Relaxed structures: HfZrNbN3

Films of HfZrNbN3 with (110) faces were cut to different thicknesses. Each has the bulk's composition, and bare surfaces. The in-plane lattice was held at the bulk's, and all atoms relaxed.

The (110) surface of HfZrNbN3 (I4mm), 4.5 Å film, relaxed in PBEsol (VASP):
12
Lattice="7.1016 0 0 -1.4078 4.2442 0 0 0 15.2358" pbc="T T F"
N 2.079 0.689 6.377
N 3.609 3.553 6.437
Hf 0.022 0.007 6.548
Zr 4.187 1.389 6.557
N -0.686 2.128 6.565
Nb 1.472 2.844 6.657
Nb 2.176 0.722 8.579
N 0.018 0.006 8.671
Hf -0.681 2.13 8.688
Zr 3.483 3.511 8.679
N 4.313 1.431 8.799
N 1.375 2.812 8.859

The (110) surface of HfZrNbN3 (I4mm), 6.7 Å film, relaxed in PBEsol (VASP):
18
Lattice="7.1016 0 0 -1.4078 4.2442 0 0 0 17.4716" pbc="T T F"
N 2.099 0.696 6.388
N 3.577 3.542 6.394
N -0.683 2.129 6.455
Hf 0.041 0.014 6.619
Zr 4.202 1.394 6.594
Nb 1.447 2.836 6.72
N 0.009 0.003 8.736
Nb 2.155 0.715 8.736
N 4.295 1.425 8.736
Hf -0.703 2.122 8.736
N 1.395 2.818 8.736
Zr 3.536 3.528 8.736
Nb 1.447 2.836 10.752
Hf 0.041 0.014 10.853
Zr 4.202 1.394 10.878
N -0.683 2.129 11.016
N 2.099 0.696 11.083
N 3.577 3.542 11.078

The (110) surface of HfZrNbN3 (I4mm), 8.9 Å film, relaxed in PBEsol (VASP):
24
Lattice="7.1016 0 0 -1.4078 4.2442 0 0 0 19.7074" pbc="T T F"
N 2.093 0.694 6.282
N 3.602 3.55 6.411
N -0.694 2.125 6.498
Hf 0.052 0.017 6.588
Zr 4.185 1.388 6.552
Nb 1.449 2.836 6.7
Nb 2.165 0.718 8.61
N 4.315 1.431 8.693
Zr 3.47 3.506 8.738
N 5.689 4.243 8.694
Hf -0.652 2.139 8.758
N 1.387 2.816 8.851
Hf 0.052 0.017 10.95
N 2.091 0.694 10.856
Zr 4.174 1.384 10.969
N 6.393 2.121 11.014
N 3.611 3.553 11.014
Nb 1.461 2.84 11.098
Nb 2.153 0.714 13.007
Hf -0.652 2.139 13.119
N 0.01 0.003 13.209
Zr 3.481 3.51 13.155
N 4.306 1.428 13.296
N 1.389 2.816 13.426
